Computed properties of TiReSe4 (P21/m)

TiReSe4 was built from MoReSe4 (P21/m; itself made from MoTe2 by substitution) by replacing Mo by Ti.

How was it computed?
We optimised the atoms and lattice with plane-wave PBE+D3(BJ) in VASP, keeping the symmetry.

Computing times, on virtual CPUs of a shared server
Method | k-points | One run
PBE+D3(BJ) (VASP) | 5×9×3 | 5.8 min on 2 CPUs
One run is the wall time to compute the 12-atom cell from scratch, at fixed geometry with those k-points, plus any analysis of its bands, orbitals and charges, which differs between methods.

A machine-learned potential finds that this structure, once disturbed, distorts and gains at least 34 meV per atom. The density of states is a broadened average over interpolated bands, and can be 20% or more from the value at the Fermi level itself.

Where are the atoms?
The crystal is monoclinic (P21/m). Its primitive cell in extended XYZ format, in Å:
12
Lattice="5.9204 0 -0.2716 0 3.3443 0 -1.471 0 12.3509" pbc="T T T"
Se 2.613 2.508 4.214
Se 1.837 0.836 7.865
Se 3.536 0.836 1.425
Se 0.913 2.508 10.654
Se 0.533 2.508 1.595
Se 3.916 0.836 10.484
Se -0.35 0.836 4.793
Se 4.8 2.508 7.286
Ti 1.482 0.836 -0.037
Ti 2.967 2.508 12.117
Re 1.079 2.508 6.133
Re 3.37 0.836 5.946

What does the calculation predict?
Formation energy (eV/atom): PBE+D3(BJ) gives −0.682
Volume per atom (Å³): PBE+D3(BJ) gives 20.27
Density of states within 0.4 eV of E_F (states/eV per atom): PBE+D3(BJ) gives 0.40

It has no band gap in PBE+D3(BJ), and the states at the Fermi level are mainly Re d, Ti d and Se p. Local-orbital optB88-vdW in the program CP2K disagrees on the volume per atom, giving 22.07 Å³.